Relaxed structures: RuN2

Superlattices of RuN2 and FeN2 were built with (001) interfaces. Each has n planes of Ru and then n of Fe, and n was varied. Each stands free: its atoms and lattice relaxed, so the two kinds of layer share one in-plane lattice. The two pure crystals are given unstrained, in the same structure.

RuN2 (Pnnm), relaxed in LDA (our DFT code):
{"group": "Pnnm", "cell": {"a": 4.039, "b": 4.826, "c": 2.651}, "sites": [["N", "4g", 0.1226, 0.4077, 0], ["Ru", "2a", 0, 0, 0]]}

RuN2 (Pnnm), relaxed in mBEEF (VASP):
{"group": "Pnnm", "cell": {"a": 4.049, "b": 4.881, "c": 2.708}, "sites": [["N", "4g", 0.1233, 0.4086, 0], ["Ru", "2a", 0, 0, 0]]}

RuN2 (Pnnm), relaxed in WC (SIESTA):
{"group": "Pnnm", "cell": {"a": 4.082, "b": 4.887, "c": 2.689}, "sites": [["N", "4g", 0.1253, 0.4054, 0], ["Ru", "2a", 0, 0, 0]]}

FeRuN4 (P2/m), 1 + 1 superlattice, relaxed in PBEsol (Quantum ESPRESSO):
{"group": "P2/m", "cell": {"a": 3.945, "b": 2.619, "c": 4.718, "beta": 90.71}, "sites": [["Fe", "1a", 0, 0, 0], ["N", "2m", 0.1208, 0, 0.6016], ["N", "2n", 0.3668, 0.5, 0.086], ["Ru", "1h", 0.5, 0.5, 0.5]]}

FeRuN4 (P2/m), 1 + 1 superlattice, relaxed in LDA (our DFT code):
{"group": "P2/m", "cell": {"a": 3.92, "b": 2.598, "c": 4.682, "beta": 90.72}, "sites": [["Fe", "1a", 0, 0, 0], ["N", "2m", 0.1201, 0, 0.6014], ["N", "2n", 0.3669, 0.5, 0.0851], ["Ru", "1h", 0.5, 0.5, 0.5]]}

FeRuN4 (P2/m), 1 + 1 superlattice, relaxed in mBEEF (VASP):
{"group": "P2/m", "cell": {"a": 3.939, "b": 2.659, "c": 4.761, "beta": 90.72}, "sites": [["Fe", "1a", 0, 0, 0], ["N", "2m", 0.1209, 0, 0.5985], ["N", "2n", 0.369, 0.5, 0.0852], ["Ru", "1h", 0.5, 0.5, 0.5]]}

FeRuN4 (P2/m), 1 + 1 superlattice, relaxed in HSE06 (our DFT code):
{"group": "P2/m", "cell": {"a": 3.916, "b": 2.633, "c": 4.76, "beta": 91.02}, "sites": [["Fe", "1a", 0, 0, 0], ["N", "2m", 0.1205, 0, 0.5972], ["N", "2n", 0.3693, 0.5, 0.0839], ["Ru", "1h", 0.5, 0.5, 0.5]]}

FeRuN4 (P2/m), 1 + 1 superlattice, relaxed in WC (SIESTA):
{"group": "P2/m", "cell": {"a": 3.966, "b": 2.635, "c": 4.743, "beta": 90.66}, "sites": [["Fe", "1a", 0, 0, 0], ["N", "2m", 0.1228, 0, 0.6031], ["N", "2n", 0.3646, 0.5, 0.0878], ["Ru", "1h", 0.5, 0.5, 0.5]]}

FeRuN4 (P21212), 2 + 2 superlattice, relaxed in PBEsol (Quantum ESPRESSO):
{"group": "P2_12_12", "cell": {"a": 3.944, "b": 4.724, "c": 5.221}, "sites": [["Fe", "2a", 0, 0, 0.8798], ["N", "4c", 0.1254, 0.4034, 0.8813], ["N", "4c", 0.1298, 0.4098, 0.36], ["Ru", "2a", 0, 0, 0.3715]]}

FeRuN4 (P21212), 2 + 2 superlattice, relaxed in LDA (our DFT code):
{"group": "P2_12_12", "cell": {"a": 3.919, "b": 4.687, "c": 5.178}, "sites": [["Fe", "2a", 0, 0, 0.8799], ["N", "4c", 0.1248, 0.4038, 0.8817], ["N", "4c", 0.1297, 0.4107, 0.3594], ["Ru", "2a", 0, 0, 0.3718]]}

FeRuN4 (P21212), 2 + 2 superlattice, relaxed in mBEEF (VASP):
{"group": "P2_12_12", "cell": {"a": 3.929, "b": 4.766, "c": 5.322}, "sites": [["Fe", "2a", 0, 0, 0.8812], ["N", "4c", 0.1257, 0.4061, 0.879], ["N", "4c", 0.1275, 0.41, 0.3589], ["Ru", "2a", 0, 0, 0.3685]]}

FeRuN4 (P21212), 2 + 2 superlattice, relaxed in HSE06 (our DFT code):
{"group": "P2_12_12", "cell": {"a": 3.905, "b": 4.758, "c": 5.286}, "sites": [["Fe", "2a", 0, 0, 0.8818], ["N", "4c", 0.1247, 0.4103, 0.3562], ["N", "4c", 0.1269, 0.4076, 0.8794], ["Ru", "2a", 0, 0, 0.3662]]}

FeRuN4 (P21212), 2 + 2 superlattice, relaxed in WC (SIESTA):
{"group": "P2_12_12", "cell": {"a": 3.962, "b": 4.75, "c": 5.255}, "sites": [["Fe", "2a", 0, 0, 0.8806], ["N", "4c", 0.1273, 0.4016, 0.8822], ["N", "4c", 0.1319, 0.408, 0.361], ["Ru", "2a", 0, 0, 0.3705]]}

FeN2 (Pnnm), relaxed in r2SCAN (our DFT code):
{"group": "Pnnm", "cell": {"a": 3.814, "b": 4.601, "c": 2.57}, "sites": [["Fe", "2a", 0, 0, 0], ["N", "4g", 0.1302, 0.406, 0]]}

FeN2 (Pnnm), relaxed in LDA (our DFT code):
{"group": "Pnnm", "cell": {"a": 3.797, "b": 4.526, "c": 2.503}, "sites": [["Fe", "2a", 0, 0, 0], ["N", "4g", 0.1308, 0.4043, 0]]}

FeN2 (Pnnm), relaxed in mBEEF (VASP):
{"group": "Pnnm", "cell": {"a": 3.815, "b": 4.624, "c": 2.579}, "sites": [["Fe", "2a", 0, 0, 0], ["N", "4g", 0.1298, 0.407, 0]]}

FeN2 (Pnnm), relaxed in HSE06 (our DFT code):
{"group": "Pnnm", "cell": {"a": 3.767, "b": 4.633, "c": 2.555}, "sites": [["Fe", "2a", 0, 0, 0], ["N", "4g", 0.132, 0.4093, 0]]}

FeN2 (Pnnm), relaxed in WC (SIESTA):
{"group": "Pnnm", "cell": {"a": 3.846, "b": 4.589, "c": 2.54}, "sites": [["Fe", "2a", 0, 0, 0], ["N", "4g", 0.1328, 0.402, 0]]}
